Relaxed structures: CdZn7S6Se2

In CdZn7S6Se2, every Zn atom was replaced by Mg or Hg. Each began in the structure of CdZn7S6Se2, and the atoms and the lattice relaxed within its symmetry.

CdZn7S6Se2 (P3m1), relaxed in PBEsol (VASP):
{"group": "P3m1", "cell": {"a": 3.87, "c": 25.49}, "sites": [["Cd", "1a", 0, 0, 0.2536], ["S", "1a", 0, 0, 0.0928], ["S", "1a", 0, 0, 0.3521], ["S", "1a", 0, 0, 0.5921], ["S", "1a", 0, 0, 0.8425], ["S", "1b", "1/3", "2/3", 0.2122], ["S", "1c", "2/3", "1/3", 0.4723], ["Se", "1b", "1/3", "2/3", 0.7166], ["Se", "1c", "2/3", "1/3", 0.9669], ["Zn", "1a", 0, 0, 0.0021], ["Zn", "1a", 0, 0, 0.501], ["Zn", "1a", 0, 0, 0.7518], ["Zn", "1b", "1/3", "2/3", 0.1213], ["Zn", "1b", "1/3", "2/3", 0.6207], ["Zn", "1c", "2/3", "1/3", 0.3811], ["Zn", "1c", "2/3", "1/3", 0.8711]]}

CdMg7S6Se2 (P3m1), relaxed in r2SCAN (VASP):
{"group": "P3m1", "cell": {"a": 4.073, "c": 26.511}, "sites": [["Cd", "1a", 0, 0, 0.2526], ["Mg", "1a", 0, 0, 0.0041], ["Mg", "1a", 0, 0, 0.4977], ["Mg", "1a", 0, 0, 0.7509], ["Mg", "1b", "1/3", "2/3", 0.1254], ["Mg", "1b", "1/3", "2/3", 0.6191], ["Mg", "1c", "2/3", "1/3", 0.3771], ["Mg", "1c", "2/3", "1/3", 0.8722], ["S", "1a", 0, 0, 0.0966], ["S", "1a", 0, 0, 0.3488], ["S", "1a", 0, 0, 0.5902], ["S", "1a", 0, 0, 0.8434], ["S", "1b", "1/3", "2/3", 0.2176], ["S", "1c", "2/3", "1/3", 0.4693], ["Se", "1b", "1/3", "2/3", 0.7159], ["Se", "1c", "2/3", "1/3", 0.9691]]}

CdMg7S6Se2 (P3m1), relaxed in PBEsol (VASP):
{"group": "P3m1", "cell": {"a": 4.068, "c": 26.439}, "sites": [["Cd", "1a", 0, 0, 0.2526], ["Mg", "1a", 0, 0, 0.0049], ["Mg", "1a", 0, 0, 0.4968], ["Mg", "1a", 0, 0, 0.7509], ["Mg", "1b", "1/3", "2/3", 0.1263], ["Mg", "1b", "1/3", "2/3", 0.6183], ["Mg", "1c", "2/3", "1/3", 0.3764], ["Mg", "1c", "2/3", "1/3", 0.8723], ["S", "1a", 0, 0, 0.0976], ["S", "1a", 0, 0, 0.3483], ["S", "1a", 0, 0, 0.5895], ["S", "1a", 0, 0, 0.8436], ["S", "1b", "1/3", "2/3", 0.2188], ["S", "1c", "2/3", "1/3", 0.4687], ["Se", "1b", "1/3", "2/3", 0.7155], ["Se", "1c", "2/3", "1/3", 0.9695]]}

CdHg7S6Se2 (P3m1), relaxed in PBEsol (VASP):
{"group": "P3m1", "cell": {"a": 4.203, "c": 27.484}, "sites": [["Cd", "1a", 0, 0, 0.251], ["Hg", "1a", 0, 0, 0.0077], ["Hg", "1a", 0, 0, 0.4952], ["Hg", "1a", 0, 0, 0.7518], ["Hg", "1b", "1/3", "2/3", 0.1299], ["Hg", "1b", "1/3", "2/3", 0.6178], ["Hg", "1c", "2/3", "1/3", 0.3727], ["Hg", "1c", "2/3", "1/3", 0.8739], ["S", "1a", 0, 0, 0.0999], ["S", "1a", 0, 0, 0.3433], ["S", "1a", 0, 0, 0.5884], ["S", "1a", 0, 0, 0.844], ["S", "1b", "1/3", "2/3", 0.223], ["S", "1c", "2/3", "1/3", 0.4659], ["Se", "1b", "1/3", "2/3", 0.7149], ["Se", "1c", "2/3", "1/3", 0.9707]]}
